Relaxed structures: InGa2BSb3P

Biaxial strain was applied to InGa2BSb3P in the (010) plane. Positive strain is tensile. Indices refer to the conventional cell of the ordered crystal (Cm). The atoms and the rest of the lattice relaxed, so that the only stress is the imposed one.

InGa2BSb3P (Cm), relaxed in PBEsol (our DFT code):
{"group": "Cm", "cell": {"a": 13.852, "b": 4.051, "c": 7.191, "beta": 99.38}, "sites": [["B", "2a", 0.2434, 0.5, 0.2741], ["Ga", "2a", 0.2461, 0, 0.7217], ["Ga", "2a", 0.4997, 0.5, 0.0193], ["In", "2a", 0.0176, 0.5, 0.4929], ["P", "2a", 0.2014, 0.5, 0.5255], ["Sb", "2a", 0.1929, 0, 0.0975], ["Sb", "2a", 0.4098, 0.5, 0.3037], ["Sb", "2a", 0.4391, 0, 0.8153]]}

InGa2BSb3P (Cm), relaxed in SOGGA (VASP):
{"group": "Cm", "cell": {"a": 13.826, "b": 4.026, "c": 7.161, "beta": 99.39}, "sites": [["B", "2a", 0.243, 0.5, 0.2734], ["Ga", "2a", 0.2457, 0, 0.7217], ["Ga", "2a", 0.4999, 0.5, 0.02], ["In", "2a", 0.0185, 0.5, 0.4933], ["P", "2a", 0.2017, 0.5, 0.5257], ["Sb", "2a", 0.1929, 0, 0.097], ["Sb", "2a", 0.4096, 0.5, 0.3041], ["Sb", "2a", 0.4387, 0, 0.8147]]}

InGa2BSb3P (Cm), relaxed in r2SCAN+D3(BJ)-ATM (our DFT code):
{"group": "Cm", "cell": {"a": 13.834, "b": 4.098, "c": 7.158, "beta": 99.49}, "sites": [["B", "2a", 0.2437, 0.5, 0.2733], ["Ga", "2a", 0.2476, 0, 0.7229], ["Ga", "2a", 0.4983, 0.5, 0.0173], ["In", "2a", 0.0165, 0.5, 0.4911], ["P", "2a", 0.2013, 0.5, 0.5289], ["Sb", "2a", 0.1917, 0, 0.0947], ["Sb", "2a", 0.4111, 0.5, 0.3051], ["Sb", "2a", 0.4398, 0, 0.8168]]}

InGa2BSb3P (Cm), relaxed in CAM-B3LYP (our DFT code):
{"group": "Cm", "cell": {"a": 13.819, "b": 4.12, "c": 7.164, "beta": 99.43}, "sites": [["B", "2a", 0.2446, 0.5, 0.2732], ["Ga", "2a", 0.2498, 0, 0.7239], ["Ga", "2a", 0.4974, 0.5, 0.0149], ["In", "2a", 0.0136, 0.5, 0.4895], ["P", "2a", 0.1997, 0.5, 0.5304], ["Sb", "2a", 0.1913, 0, 0.0948], ["Sb", "2a", 0.4127, 0.5, 0.3055], ["Sb", "2a", 0.4408, 0, 0.8177]]}

InGa2BSb3P (Cm), -1% biaxial strain in the (010) plane, relaxed in r2SCAN (our DFT code):
{"group": "Cm", "cell": {"a": 13.741, "b": 4.146, "c": 7.122, "beta": 99.48}, "sites": [["B", "2a", 0.2438, 0.5, 0.2729], ["Ga", "2a", 0.2472, 0, 0.7229], ["Ga", "2a", 0.498, 0.5, 0.0158], ["In", "2a", 0.0159, 0.5, 0.4894], ["P", "2a", 0.2014, 0.5, 0.5294], ["Sb", "2a", 0.1919, 0, 0.0948], ["Sb", "2a", 0.4116, 0.5, 0.3066], ["Sb", "2a", 0.4402, 0, 0.8182]]}

InGa2BSb3P (Cm), -1% biaxial strain in the (010) plane, relaxed in PBEsol (our DFT code):
{"group": "Cm", "cell": {"a": 13.713, "b": 4.086, "c": 7.12, "beta": 99.37}, "sites": [["B", "2a", 0.2434, 0.5, 0.2728], ["Ga", "2a", 0.2455, 0, 0.722], ["Ga", "2a", 0.4994, 0.5, 0.018], ["In", "2a", 0.0172, 0.5, 0.4914], ["P", "2a", 0.2018, 0.5, 0.5267], ["Sb", "2a", 0.1931, 0, 0.0968], ["Sb", "2a", 0.4104, 0.5, 0.3057], ["Sb", "2a", 0.4392, 0, 0.8167]]}

InGa2BSb3P (Cm), -1% biaxial strain in the (010) plane, relaxed in r2SCAN+D3(BJ)-ATM (our DFT code):
{"group": "Cm", "cell": {"a": 13.696, "b": 4.129, "c": 7.087, "beta": 99.49}, "sites": [["B", "2a", 0.2437, 0.5, 0.2723], ["Ga", "2a", 0.247, 0, 0.7231], ["Ga", "2a", 0.498, 0.5, 0.016], ["In", "2a", 0.0162, 0.5, 0.4896], ["P", "2a", 0.2016, 0.5, 0.5297], ["Sb", "2a", 0.1919, 0, 0.0941], ["Sb", "2a", 0.4116, 0.5, 0.307], ["Sb", "2a", 0.4399, 0, 0.8182]]}

InGa2BSb3P (Cm), -1% biaxial strain in the (010) plane, relaxed in CAM-B3LYP (our DFT code):
{"group": "Cm", "cell": {"a": 13.676, "b": 4.139, "c": 7.094, "beta": 99.43}, "sites": [["B", "2a", 0.2446, 0.5, 0.2728], ["Ga", "2a", 0.2493, 0, 0.725], ["Ga", "2a", 0.497, 0.5, 0.0136], ["In", "2a", 0.0136, 0.5, 0.4882], ["P", "2a", 0.2002, 0.5, 0.5316], ["Sb", "2a", 0.1912, 0, 0.0946], ["Sb", "2a", 0.413, 0.5, 0.3062], ["Sb", "2a", 0.4411, 0, 0.818]]}

InGa2BSb3P (Cm), +1% biaxial strain in the (010) plane, relaxed in r2SCAN (our DFT code):
{"group": "Cm", "cell": {"a": 14.019, "b": 4.079, "c": 7.266, "beta": 99.48}, "sites": [["B", "2a", 0.2436, 0.5, 0.2749], ["Ga", "2a", 0.2482, 0, 0.7213], ["Ga", "2a", 0.4987, 0.5, 0.0188], ["In", "2a", 0.0168, 0.5, 0.493], ["P", "2a", 0.2009, 0.5, 0.5267], ["Sb", "2a", 0.1916, 0, 0.0962], ["Sb", "2a", 0.4105, 0.5, 0.3033], ["Sb", "2a", 0.4398, 0, 0.8158]]}

InGa2BSb3P (Cm), +1% biaxial strain in the (010) plane, relaxed in PBEsol (our DFT code):
{"group": "Cm", "cell": {"a": 13.99, "b": 4.016, "c": 7.264, "beta": 99.37}, "sites": [["B", "2a", 0.2433, 0.5, 0.2751], ["Ga", "2a", 0.0001, 0, 0.0207], ["Ga", "2a", 0.2466, 0, 0.7209], ["In", "2a", 0.0181, 0.5, 0.4948], ["P", "2a", 0.2011, 0.5, 0.524], ["Sb", "2a", 0.1927, 0, 0.0982], ["Sb", "2a", 0.4092, 0.5, 0.3019], ["Sb", "2a", 0.4389, 0, 0.8143]]}

InGa2BSb3P (Cm), +1% biaxial strain in the (010) plane, relaxed in r2SCAN+D3(BJ)-ATM (our DFT code):
{"group": "Cm", "cell": {"a": 13.973, "b": 4.061, "c": 7.23, "beta": 99.49}, "sites": [["B", "2a", 0.2436, 0.5, 0.2745], ["Ga", "2a", 0.2479, 0, 0.7221], ["Ga", "2a", 0.4988, 0.5, 0.0189], ["In", "2a", 0.0171, 0.5, 0.493], ["P", "2a", 0.201, 0.5, 0.5272], ["Sb", "2a", 0.1915, 0, 0.0955], ["Sb", "2a", 0.4105, 0.5, 0.3034], ["Sb", "2a", 0.4395, 0, 0.8155]]}

InGa2BSb3P (Cm), +1% biaxial strain in the (010) plane, relaxed in CAM-B3LYP (our DFT code):
{"group": "Cm", "cell": {"a": 13.953, "b": 4.107, "c": 7.237, "beta": 99.43}, "sites": [["B", "2a", 0.2447, 0.5, 0.2735], ["Ga", "2a", 0.2508, 0, 0.7224], ["Ga", "2a", 0.4973, 0.5, 0.0163], ["In", "2a", 0.0133, 0.5, 0.4903], ["P", "2a", 0.1993, 0.5, 0.5292], ["Sb", "2a", 0.1909, 0, 0.0951], ["Sb", "2a", 0.4126, 0.5, 0.3055], ["Sb", "2a", 0.441, 0, 0.8175]]}

InGa2BSb3P (Cm), +2% biaxial strain in the (010) plane, relaxed in r2SCAN (our DFT code):
{"group": "Cm", "cell": {"a": 14.158, "b": 4.049, "c": 7.338, "beta": 99.48}, "sites": [["B", "2a", 0.2434, 0.5, 0.2761], ["Ga", "2a", 0.2484, 0, 0.72], ["Ga", "2a", 0.4992, 0.5, 0.0202], ["In", "2a", 0.0172, 0.5, 0.4946], ["P", "2a", 0.2006, 0.5, 0.5249], ["Sb", "2a", 0.1916, 0, 0.0974], ["Sb", "2a", 0.41, 0.5, 0.302], ["Sb", "2a", 0.4397, 0, 0.8149]]}

InGa2BSb3P (Cm), +2% biaxial strain in the (010) plane, relaxed in PBEsol (our DFT code):
{"group": "Cm", "cell": {"a": 14.129, "b": 3.988, "c": 7.335, "beta": 99.37}, "sites": [["B", "2a", 0.2432, 0.5, 0.2761], ["Ga", "2a", 0.0005, 0, 0.0219], ["Ga", "2a", 0.2469, 0, 0.7197], ["In", "2a", 0.0183, 0.5, 0.4963], ["P", "2a", 0.2008, 0.5, 0.5226], ["Sb", "2a", 0.1927, 0, 0.0992], ["Sb", "2a", 0.4087, 0.5, 0.3006], ["Sb", "2a", 0.4388, 0, 0.8136]]}

InGa2BSb3P (Cm), +2% biaxial strain in the (010) plane, relaxed in SOGGA (VASP):
{"group": "Cm", "cell": {"a": 14.103, "b": 3.963, "c": 7.307, "beta": 99.38}, "sites": [["B", "2a", 0.243, 0.5, 0.2757], ["Ga", "2a", 0.0007, 0, 0.0224], ["Ga", "2a", 0.2465, 0, 0.7203], ["In", "2a", 0.0191, 0.5, 0.4964], ["P", "2a", 0.201, 0.5, 0.523], ["Sb", "2a", 0.1927, 0, 0.0987], ["Sb", "2a", 0.4085, 0.5, 0.3007], ["Sb", "2a", 0.4385, 0, 0.8128]]}

InGa2BSb3P (Cm), +2% biaxial strain in the (010) plane, relaxed in r2SCAN+D3(BJ)-ATM (our DFT code):
{"group": "Cm", "cell": {"a": 14.111, "b": 4.029, "c": 7.301, "beta": 99.49}, "sites": [["B", "2a", 0.2435, 0.5, 0.2756], ["Ga", "2a", 0.2481, 0, 0.7208], ["Ga", "2a", 0.4994, 0.5, 0.0203], ["In", "2a", 0.0175, 0.5, 0.4948], ["P", "2a", 0.2007, 0.5, 0.5253], ["Sb", "2a", 0.1916, 0, 0.0965], ["Sb", "2a", 0.41, 0.5, 0.302], ["Sb", "2a", 0.4393, 0, 0.8146]]}

InGa2BSb3P (Cm), +2% biaxial strain in the (010) plane, other dimensions held, relaxed in r2SCAN (our DFT code):
{"group": "Cm", "cell": {"a": 14.158, "b": 4.115, "c": 7.338, "beta": 99.48}, "sites": [["B", "2a", 0.2437, 0.5, 0.2763], ["Ga", "2a", 0.2489, 0, 0.7199], ["Ga", "2a", 0.4985, 0.5, 0.0187], ["In", "2a", 0.0162, 0.5, 0.4926], ["P", "2a", 0.2005, 0.5, 0.5259], ["Sb", "2a", 0.1914, 0, 0.0975], ["Sb", "2a", 0.4106, 0.5, 0.3031], ["Sb", "2a", 0.4403, 0, 0.8159]]}

InGa2BSb3P (Cm), +2% biaxial strain in the (010) plane, other dimensions held, relaxed in PBEsol (our DFT code):
{"group": "Cm", "cell": {"a": 14.129, "b": 4.05, "c": 7.335, "beta": 99.37}, "sites": [["B", "2a", 0.2434, 0.5, 0.2765], ["Ga", "2a", 0.2474, 0, 0.7194], ["Ga", "2a", 0.4999, 0.5, 0.0206], ["In", "2a", 0.0174, 0.5, 0.4944], ["P", "2a", 0.2006, 0.5, 0.5232], ["Sb", "2a", 0.1926, 0, 0.0997], ["Sb", "2a", 0.4091, 0.5, 0.3017], ["Sb", "2a", 0.4395, 0, 0.8145]]}

InGa2BSb3P (Cm), +2% biaxial strain in the (010) plane, other dimensions held, relaxed in r2SCAN+D3(BJ)-ATM (our DFT code):
{"group": "Cm", "cell": {"a": 14.111, "b": 4.097, "c": 7.301, "beta": 99.49}, "sites": [["B", "2a", 0.2437, 0.5, 0.2758], ["Ga", "2a", 0.2486, 0, 0.7207], ["Ga", "2a", 0.4986, 0.5, 0.0188], ["In", "2a", 0.0165, 0.5, 0.4927], ["P", "2a", 0.2006, 0.5, 0.5264], ["Sb", "2a", 0.1914, 0, 0.0967], ["Sb", "2a", 0.4105, 0.5, 0.3032], ["Sb", "2a", 0.44, 0, 0.8157]]}
